Cubic FeMo3 from first principles

FeMo3 was derived from Mo (Im-3m) by replacing 25% of the Mo by Fe in an ordered pattern.

Method
The geometry is from PBE (Quantum ESPRESSO, 60 Ry cutoff) under symmetry constraints. Values from the machine-learned potential SevenNet-0 and PBEsol (VASP) follow a separate relaxation.

Computing times, on virtual CPUs of a shared server
Method | k-points | One run
PBE (Quantum ESPRESSO) | 12×12×12 | 3 min on 6 CPUs
PBEsol (VASP) | 12×12×12 | not given
SevenNet-0 | n/a | under 1 s on 1 CPU
One run is the wall time to compute the 4-atom cell from scratch, at fixed geometry with those k-points, plus any analysis of its bands, orbitals and charges, which differs between methods.

The density of states is a broadened average over interpolated bands, and can be 20% or more from the value at the Fermi level itself. Bulk FeMo3 was computed with parallel spins. At its relaxed geometry under PBE, one antiparallel start ends about 30 meV per magnetic atom higher, and no other order was tried.

Structure
The crystal is cubic (Fm-3m). Its primitive cell in fractional coordinates:
a, b, c = 4.378, 4.378, 4.378 Å; α, β, γ = 60°, 90°, 60°
Fe 0 0 0
Mo 0.25 0.5 0.75
Mo 0.5 0 0.5
Mo 0.75 0.5 0.25

Stability
At 0 K, PBE finds no imaginary vibration at the zone centre, though SevenNet-0 finds it unstable, with imaginary vibration at the zone centre (down to 30i cm⁻¹). In PBE it is unstable against its elements.

Properties
Formation energy (eV/atom): PBE gives 0.140, SevenNet-0 gives 0.139, PBEsol gives 0.142
Spin moment per atom (μB): PBE gives 0.52, PBEsol gives 0.49
Volume per atom (Å³): PBE gives 14.83, SevenNet-0 gives 15.02, PBEsol gives 14.26
Density of states within 0.4 eV of E_F (states/eV per atom): PBE gives 0.91, PBEsol gives 0.94

It has no band gap in PBE, and the states at the Fermi level are mainly Mo d and Fe d.